Relaxed structures: ZnS

In ZnS, one Zn atom in 27 was replaced by Sc or Ta. All runs used one cell of 54 atoms, in which the atoms and the lattice relaxed.

Sc substituting for Zn in ZnS (F-43m), 1 in 27, spin-polarized, relaxed in r2SCAN:
{"group": "F-43m", "cell": {"a": 16.242}, "sites": [["S", "4d", 0.25, 0.25, 0.75], ["S", "16e", 0.0833, 0.0833, 0.4167], ["S", "16e", 0.088, 0.088, 0.088], ["S", "24g", 0.0839, 0.25, 0.25], ["S", "48h", 0.0834, 0.0834, 0.7499], ["Sc", "4a", 0, 0, 0], ["Zn", "16e", 0.1664, 0.1664, 0.3336], ["Zn", "16e", 0.1667, 0.1667, 0.6667], ["Zn", "24f", 0, 0, 0.3334], ["Zn", "48h", 0.0005, 0.1684, 0.8316]]}

Sc substituting for Zn in ZnS (F-43m), 1 in 27, spin-polarized, relaxed in PBEsol:
{"group": "F-43m", "cell": {"a": 16.14}, "sites": [["S", "4d", 0.25, 0.25, 0.75], ["S", "16e", 0.0833, 0.0833, 0.4167], ["S", "16e", 0.0878, 0.0878, 0.0878], ["S", "24g", 0.0839, 0.25, 0.25], ["S", "48h", 0.0834, 0.0834, 0.7499], ["Sc", "4a", 0, 0, 0], ["Zn", "16e", 0.1664, 0.1664, 0.3336], ["Zn", "16e", 0.1667, 0.1667, 0.6667], ["Zn", "24f", 0, 0, 0.3334], ["Zn", "48h", 0.0006, 0.1684, 0.8316]]}

Sc substituting for Zn in ZnS (F-43m), 1 in 27, spin-polarized, relaxed in r2SCAN+D3(BJ)-ATM:
{"group": "F-43m", "cell": {"a": 16.181}, "sites": [["S", "4d", 0.25, 0.25, 0.75], ["S", "16e", 0.0833, 0.0833, 0.4167], ["S", "16e", 0.0881, 0.0881, 0.0881], ["S", "24g", 0.0839, 0.25, 0.25], ["S", "48h", 0.0834, 0.0834, 0.7499], ["Sc", "4a", 0, 0, 0], ["Zn", "16e", 0.1664, 0.1664, 0.3336], ["Zn", "16e", 0.1667, 0.1667, 0.6667], ["Zn", "24f", 0, 0, 0.3334], ["Zn", "48h", 0.0006, 0.1684, 0.8316]]}

Ta substituting for Zn in ZnS (F-43m), 1 in 27, spin-polarized, relaxed in r2SCAN:
{"group": "F-43m", "cell": {"a": 16.222}, "sites": [["S", "4d", 0.25, 0.25, 0.75], ["S", "16e", 0.0833, 0.0833, 0.4167], ["S", "16e", 0.0859, 0.0859, 0.0859], ["S", "24g", 0.0838, 0.25, 0.25], ["S", "48h", 0.0833, 0.0833, 0.7499], ["Ta", "4a", 0, 0, 0], ["Zn", "16e", 0.1665, 0.1665, 0.3335], ["Zn", "16e", 0.1667, 0.1667, 0.6667], ["Zn", "24f", 0, 0, 0.3335], ["Zn", "48h", 0.0009, 0.1681, 0.8319]]}

Ta substituting for Zn in ZnS (F-43m), 1 in 27, spin-polarized, relaxed in PBEsol:
{"group": "F-43m", "cell": {"a": 16.12}, "sites": [["S", "4d", 0.25, 0.25, 0.75], ["S", "16e", 0.0833, 0.0833, 0.4167], ["S", "16e", 0.0855, 0.0855, 0.0855], ["S", "24g", 0.0839, 0.25, 0.25], ["S", "48h", 0.0833, 0.0833, 0.7499], ["Ta", "4a", 0, 0, 0], ["Zn", "16e", 0.1664, 0.1664, 0.3336], ["Zn", "16e", 0.1667, 0.1667, 0.6667], ["Zn", "24f", 0, 0, 0.3336], ["Zn", "48h", 0.0009, 0.1681, 0.8319]]}

Ta substituting for Zn in ZnS (F-43m), 1 in 27, spin-polarized, relaxed in r2SCAN+D3(BJ)-ATM:
{"group": "F-43m", "cell": {"a": 16.161}, "sites": [["S", "4d", 0.25, 0.25, 0.75], ["S", "16e", 0.0833, 0.0833, 0.4167], ["S", "16e", 0.086, 0.086, 0.086], ["S", "24g", 0.0838, 0.25, 0.25], ["S", "48h", 0.0833, 0.0833, 0.7499], ["Ta", "4a", 0, 0, 0], ["Zn", "16e", 0.1665, 0.1665, 0.3335], ["Zn", "16e", 0.1667, 0.1667, 0.6667], ["Zn", "24f", 0, 0, 0.3335], ["Zn", "48h", 0.0009, 0.1681, 0.8319]]}
